Relaxed structures: Ni3Al8

One point defect at a time was put into Ni3Al8: Al vacancy (site 4 of 4); Ni vacancy (next to 12 Al); Ni vacancy (next to 11 Al and 1 Ni). The perfect cell has 33 atoms. Its lattice was held, and the atoms relaxed.

Ni3Al8 (C2/m), relaxed in PBEsol:
{"group": "C2/m", "cell": {"a": 8.522, "b": 3.697, "c": 9.844, "beta": 104.44}, "sites": [["Al", "4i", 0.0489, 0.5, 0.817], ["Al", "4i", 0.1293, 0.5, 0.4561], ["Al", "4i", 0.1797, 0, 0.2741], ["Al", "4i", 0.2206, 0.5, 0.0885], ["Ni", "2a", 0, 0, 0], ["Ni", "4i", 0.0999, 0, 0.6396]]}

A neutral Al vacancy (site 4 of 4) in Ni3Al8 (C2/m), 33-atom cell, relaxed in PBEsol:
32
Lattice="4.2583 -5.5454 -0.1573 -4.2583 -5.5454 0.1573 2.1008 0 -9.6168" pbc="T T T"
Al 3.812 -5.545 -8.875
Al -0.444 -7.429 -8.666
Al -0.444 -3.662 -8.666
Al 1.343 -9.262 -7.857
Al 1.343 -1.829 -7.857
Al 1.311 -5.545 -7.807
Al 3.032 -7.277 -6.959
Al 3.032 -3.813 -6.959
Al -1.097 -5.545 -6.81
Ni 4.961 -5.545 -6.321
Ni 0.481 -7.523 -6.224
Ni 0.481 -3.568 -6.224
Al 2.307 -9.27 -5.271
Al 2.307 -1.82 -5.271
Al 1.112 -5.545 -4.835
Al -0.137 -9.277 -4.374
Al -0.137 -1.814 -4.374
Ni 1.692 -7.519 -3.42
Ni 1.692 -3.571 -3.42
Ni -2.786 -5.545 -3.321
Al 3.277 -5.545 -2.825
Al -0.859 -7.279 -2.689
Al -0.859 -3.812 -2.689
Al 0.832 -9.258 -1.788
Al 0.863 -5.545 -1.844
Al 0.832 -1.833 -1.788
Al 2.619 -7.429 -0.978
Al 2.619 -3.661 -0.978
Al -1.64 -5.545 -0.775
Ni 0.034 -7.373 -0.01
Ni 0.034 -3.718 -0.01
Ni -4.219 -5.545 0.138

A neutral Ni vacancy (next to 12 Al) in Ni3Al8 (C2/m), 33-atom cell, relaxed in PBEsol:
{"group": "C2/m", "cell": {"a": 8.522, "b": 11.091, "c": 9.844, "beta": 104.44}, "sites": [["Al", "4i", 0.0537, 0.5, 0.8157], ["Al", "4i", 0.1294, 0.5, 0.4575], ["Al", "4i", 0.177, 0, 0.2751], ["Al", "4i", 0.2116, 0.5, 0.0883], ["Al", "8j", 0.0539, 0.1665, 0.8145], ["Al", "8j", 0.1297, 0.1661, 0.4576], ["Al", "8j", 0.1755, 0.3319, 0.2752], ["Al", "8j", 0.217, 0.1647, 0.0884], ["Ni", "4g", 0, 0.3251, 0], ["Ni", "4i", 0.1068, 0, 0.6426], ["Ni", "8j", 0.0953, 0.3324, 0.6382]]}

A neutral Ni vacancy (next to 11 Al and 1 Ni) in Ni3Al8 (C2/m), 33-atom cell, relaxed in PBEsol:
32
Lattice="4.2583 -5.5454 -0.1573 -4.2583 -5.5454 0.1573 2.1008 0 -9.6168" pbc="T T T"
Ni 6.307 -5.545 -9.767
Ni 2.166 -7.424 -9.596
Ni 2.166 -3.667 -9.596
Al 3.806 -5.545 -8.83
Al -0.451 -7.379 -8.662
Al -0.451 -3.712 -8.662
Al 1.323 -5.545 -7.864
Al 1.31 -9.246 -7.834
Al 1.31 -1.845 -7.834
Al 3.073 -7.411 -7.037
Al 3.073 -3.68 -7.037
Al -1.2 -5.545 -6.843
Ni 4.729 -5.545 -6.316
Ni 0.533 -7.349 -6.187
Ni 0.533 -3.741 -6.187
Al 2.255 -9.248 -5.269
Al 2.277 -5.545 -5.281
Al 2.255 -1.843 -5.269
Al -0.146 -9.246 -4.345
Al -0.095 -5.545 -4.35
Al -0.146 -1.845 -4.345
Ni 1.586 -7.496 -3.504
Ni 1.586 -3.595 -3.504
Al 3.219 -5.545 -2.74
Al -0.977 -7.377 -2.574
Al -0.977 -3.713 -2.574
Al 0.762 -9.265 -1.76
Al 0.765 -5.545 -1.775
Al 0.762 -1.826 -1.76
Al 2.533 -7.413 -0.928
Al 2.533 -3.677 -0.928
Al -1.698 -5.545 -0.766
